Relaxed structures: CdCO3

The amount of B in CdCO3 was varied, by putting it in place of one C atom in cells of 40 and 20 atoms. In each cell the atoms and the lattice relaxed.

CdCO3 (R-3c), relaxed in PBEsol (GPAW):
{"group": "R-3c", "cell": {"a": 4.941, "c": 16.152}, "sites": [["C", "6a", 0, 0, 0.25], ["Cd", "6b", 0, 0, 0], ["O", "18e", 0, 0.2614, 0.25]]}

B substituting for C in CdCO3 (R-3c), 12.5% B, spin-polarized, relaxed in r2SCAN (VASP):
{"group": "R32", "cell": {"a": 9.925, "c": 16.326}, "sites": [["B", "3b", 0, 0, 0.5], ["C", "3a", 0, 0, 0], ["C", "9d", 0, 0.5018, 0], ["C", "9e", 0, 0.5033, 0.5], ["Cd", "6c", 0, 0, 0.2506], ["Cd", "18f", 0.0004, 0.4976, 0.2496], ["O", "9d", 0, 0.3717, 0], ["O", "9d", 0, 0.8699, 0], ["O", "9e", 0, 0.1374, 0.5], ["O", "9e", 0, 0.6336, 0.5], ["O", "18f", 0.0348, 0.8314, 0.3323], ["O", "18f", 0.0405, 0.2031, 0.8343]]}

B substituting for C in CdCO3 (R-3c), 12.5% B, spin-polarized, relaxed in PBEsol (GPAW):
{"group": "R32", "cell": {"a": 9.879, "c": 16.176}, "sites": [["B", "3b", 0, 0, 0.5], ["C", "3a", 0, 0, 0], ["C", "9d", 0, 0.5014, 0], ["C", "9e", 0, 0.5028, 0.5], ["Cd", "6c", 0, 0, 0.2503], ["Cd", "18f", 0.0025, 0.4989, 0.249], ["O", "9d", 0, 0.3707, 0], ["O", "9d", 0, 0.8692, 0], ["O", "9e", 0, 0.1389, 0.5], ["O", "9e", 0, 0.6335, 0.5], ["O", "18f", 0.0345, 0.8316, 0.3318], ["O", "18f", 0.0393, 0.2025, 0.8342]]}

B substituting for C in CdCO3 (R-3c), 25% B, spin-polarized, relaxed in r2SCAN (VASP):
{"group": "R32", "cell": {"a": 4.962, "c": 32.681}, "sites": [["B", "3a", 0, 0, 0], ["C", "3b", 0, 0, 0.5], ["C", "6c", 0, 0, 0.2493], ["Cd", "6c", 0, 0, 0.1248], ["Cd", "6c", 0, 0, 0.3741], ["O", "9d", 0, 0.2748, 0], ["O", "9e", 0, 0.2601, 0.5], ["O", "18f", 0.0045, 0.7422, 0.2492]]}

B substituting for C in CdCO3 (R-3c), 25% B, spin-polarized, relaxed in PBEsol (GPAW):
{"group": "R32", "cell": {"a": 4.94, "c": 32.311}, "sites": [["B", "3a", 0, 0, 0], ["C", "3b", 0, 0, 0.5], ["C", "6c", 0, 0, 0.2493], ["Cd", "6c", 0, 0, 0.1246], ["Cd", "6c", 0, 0, 0.3732], ["O", "9d", 0, 0.2768, 0], ["O", "9e", 0, 0.2614, 0.5], ["O", "18f", 0.0056, 0.7416, 0.2492]]}
